Crystal record: NaVF4 (P21/c)

The starting structure is Materials Project mp-17999.

Method
VASP relaxed the atoms and the lattice in PBE+U, with PBE PAW potentials (F, Na_pv, V_pv), a 520 eV cutoff, Gaussian smearing of 0.05 eV, U = 3.25 eV on V d and 3×4×3 k-points along the computed cell's own vectors. r2SCAN was run once at that geometry, with no U, from the same starting spins. The spins are collinear and spin–orbit coupling is left out, so no moment has an orbital part. An atom's moment is the part within a sphere round it, so the atoms' moments needn't add up to the cell's. In a test, such moments on V to Ni lay typically 0.2 to 0.4 μB from measured ordered moments. In a test, a search of spin orders like the one below ended with antiparallel spins for three in four known antiferromagnets, and with parallel ones for seven in eight ferromagnets.

Computing times, on virtual CPUs of a shared Intel Xeon server
Method | k-points | Work | Runs | Total CPU time
PBE+U (VASP) | 3×4×3 | 1 cell of 24 atoms, relaxed | 4 | 15 h
r2SCAN (VASP) | 3×4×3 | 1 cell of 24 atoms, fixed geometry | 1 | 2.4 h
A total includes any relaxation, mostly from another method's geometry, and further runs for band edges, spin states, other properties or references, whose cells and meshes can differ.

The PBE+U formation energy is against the pure elements, each relaxed by the same method but with no U on V. It includes the fitted corrections of Wang et al. (2021) that the Materials Project uses: −0.462 eV for each F and −1.700 eV for each V. In a test on known compounds, such values lay typically 0.05 eV per atom from measured enthalpies, and over 0.18 in one case of ten. It doesn't show whether the crystal is stable against other compounds.

Structure
The crystal is monoclinic, P21/c (No. 14), with a = 8.091 Å, b = 5.419 Å, c = 7.687 Å, β = 101.8°. These and the sites are of the conventional cell, and the computed one has 24 atoms.

Element | Site | Position | Spin moment in PBE+U (μB) | Spin moment in r2SCAN (μB)
F | 4e | 0.1737, 0.8665, 0.0518 | 0.01 | 0.02
F | 4e | 0.0386, 0.4427, 0.2062 | 0.00 | 0.00
F | 4e | 0.6274, 0.0497, 0.1888 | 0.00 | 0.00
F | 4e | 0.3075, 0.0287, 0.3805 | 0.00 | 0.00
Na | 4e | 0.3620, 0.2183, 0.1183 | 0.00 | 0.00
V | 4e | 0.1716, 0.7462, 0.3010 | 1.90 | 1.87

Results
Net spin moment of the 24-atom cell: PBE+U gives 8.00 μB, r2SCAN gives 8.00 μB
Formation energy: PBE+U gives −3.198 eV/atom
Volume: PBE+U gives 13.75 Å³ per atom

In PBE+U the state given has parallel spins, and a gap at the computed k-points. Its spins started with sizes of 3 μB on V. The crystal was first relaxed from a start with parallel spins, and two other patterns of signs were then tried at that geometry. The first state is the one given. The nearest other had antiparallel spins that cancel, and lay within 1 meV per atom of V of it, above or below. So small a difference leaves the true order open. The relaxation kept the symmetry of the atoms and their starting spins. Any distortions of under 0.02 Å were then averaged out.